Li5AgO2S (P4/mmm)

The starting structure is that of Li5CuO2S (P4/mmm), with Cu replaced by Ag.

PBEsol: plane-wave DFT (VASP), gave the structure
PBE0@PBE: hybrid DFT (GPAW), at the PBEsol geometry
MACE-MPA-0: machine-learned potential, relaxed for itself
r2SCAN: meta-GGA DFT (VASP), at the PBEsol geometry

The formation energy's elemental references include the S8 molecule.

The crystal is tetragonal (P4/mmm). Its primitive cell in fractional coordinates:
a, b, c = 3.782, 3.782, 8.117 Å; α, β, γ = 90°, 90°, 90°
Li 0 0 0.5
Li 0 0.5 0.2898
Li 0 0.5 0.7102
Li 0.5 0 0.2898
Li 0.5 0 0.7102
O 0 0 0.2491
O 0 0 0.7509
S 0.5 0.5 0.5
Ag 0 0 0

Property | Method and value
Band gap (eV) | PBEsol gives 2.47, PBE0@PBE gives 4.30, r2SCAN gives 2.81
Formation energy (eV/atom) | PBEsol gives −1.414, MACE-MPA-0 gives −1.444
Volume per atom (Å³) | PBEsol gives 12.90, MACE-MPA-0 gives 13.93
Mean static permittivity | PBEsol gives 8.7
Bulk modulus (GPa) | PBEsol gives 57, MACE-MPA-0 gives 56
Harmonic-mean electron mass (m_e) | PBEsol gives 0.750, r2SCAN gives 0.814
Harmonic-mean hole mass (m_e) | PBEsol gives 1.12, r2SCAN gives 1.16
Mean electronic permittivity | PBEsol gives 4.17
Shear modulus (GPa) | PBEsol gives 25, MACE-MPA-0 gives 32

In PBEsol the gap is indirect; the valence edge is mainly S p and O p; the conduction edge is mainly O p and Ag p.

At 0 K, PBEsol finds no imaginary vibration at the zone centre.

Computing times, on virtual CPUs of a shared server
Method | k-points | One run
PBEsol (VASP) | 7×7×3 | not given
r2SCAN (VASP) | 7×7×3 | not given
PBE0@PBE (GPAW) | 4×4×2 | 93 s on 2 CPUs
MACE-MPA-0 | n/a | under 1 s on 1 CPU
One run is the wall time to compute the 9-atom cell from scratch, at fixed geometry with those k-points, plus any analysis of its bands, orbitals and charges, which differs between methods.